Nb2ZrTiSi4 (Pm)

This crystal was modelled from Hf2ZrTiSi4 (Pm; itself made from TiSi by substitution) by replacing Hf by Nb.

Method
We optimised the atoms and lattice with plane-wave r2SCAN in VASP, keeping the symmetry. We then ran LDA (GPAW) on the result. For comparison we relaxed it with the machine-learned potential SevenNet-0.

Computing times, on virtual CPUs of a shared Intel Xeon server
Method | k-points | One run
r2SCAN (VASP) | 8×10×6 | not given
LDA (GPAW) | 8×10×6 | 2.2 min on 6 CPUs
TPSS (VASP) | 8×10×6 | not given
SevenNet-0 | n/a | under 1 s on 1 CPU
One run is the wall time to compute the 8-atom cell from scratch, at fixed geometry with those k-points, plus any analysis of its bands, orbitals and charges, which differs between methods.

The density of states is a broadened average over interpolated bands, and can be 20% or more from the value at the Fermi level itself.

Structure
The crystal is monoclinic (Pm). Its primitive cell in extended XYZ format, in Å:
8
Lattice="5.1009 0 -0.004 0 -3.7226 0 0.0759 0 -6.6243" pbc="T T T"
Si 4.452 -1.861 -3.686
Si 0.724 0 -3.058
Si 1.897 0 -6.308
Si 3.279 -1.861 -0.211
Ti 4.513 0 -5.463
Zr 3.23 0 -2.144
Nb 1.962 -1.861 -4.482
Nb 0.651 -1.861 -1.16

Stability
At 0 K, SevenNet-0 finds no imaginary vibration in a supercell of 64 atoms.

Properties
Property | r2SCAN | SevenNet-0 | LDA
Formation energy (eV/atom) | −0.737 | −0.763 | n/a
Volume per atom (Å³) | 15.72 | 15.95 | n/a
Bulk modulus (GPa) | n/a | 147 | n/a
Density of states within 0.4 eV of E_F (states/eV per atom) | 0.47 | n/a | 0.52

It has no band gap in r2SCAN, and the states at the Fermi level are mainly Nb d and Ti d.